RuNiIrAl2 (I4mm)

This crystal was built from RuNiAgAl2 (I4mm; itself made from Ru2Al3 by substitution) by replacing Ag by Ir.

The geometry is from PBE (VASP, 500 eV cutoff) under symmetry constraints. Values from the machine-learned potential MACE-MPA-0 follow a separate relaxation.

Computing times, on virtual CPUs of a shared server
Method | k-points | One run
PBE (VASP) | 11×11×11 | 2 min on 1 CPU
MACE-MPA-0 | n/a | under 1 s on 1 CPU
One run is the wall time to compute the 5-atom cell from scratch, at fixed geometry with those k-points, plus any analysis of its bands, orbitals and charges, which differs between methods.

A machine-learned potential finds that this structure, once disturbed, distorts and gains at least 122 meV per atom. The density of states is a broadened average over interpolated bands, and can be 20% or more from the value at the Fermi level itself. The properties listed below are for a state with no moment on Ni.

The crystal is tetragonal (I4mm). Its primitive cell in JSON:
{"lattice_angstrom": [[0.0, -3.0189, 0.0], [-3.0189, 0.0, 0.0], [1.5095, -1.5095, -7.4158]], "species": ["Al", "Al", "Ni", "Ru", "Ir"], "fractional": [[0.8003, 0.1997, 0.3993], [0.1851, 0.8149, 0.6298], [0.6175, 0.3825, 0.7651], [0.3911, 0.6089, 0.2179], [0.006, 0.994, 0.988]]}

Method | Formation energy (eV/atom) | Volume per atom (Å³) | Density of states at E_F (states/eV per atom)
PBE | −0.235 | 13.52 | 0.98
MACE-MPA-0 | −0.250 | 13.38 | n/a

It has no band gap in PBE, and the states at the Fermi level are mainly Ir d and Ru d.

At 0 K, MACE-MPA-0 finds it unstable against strain.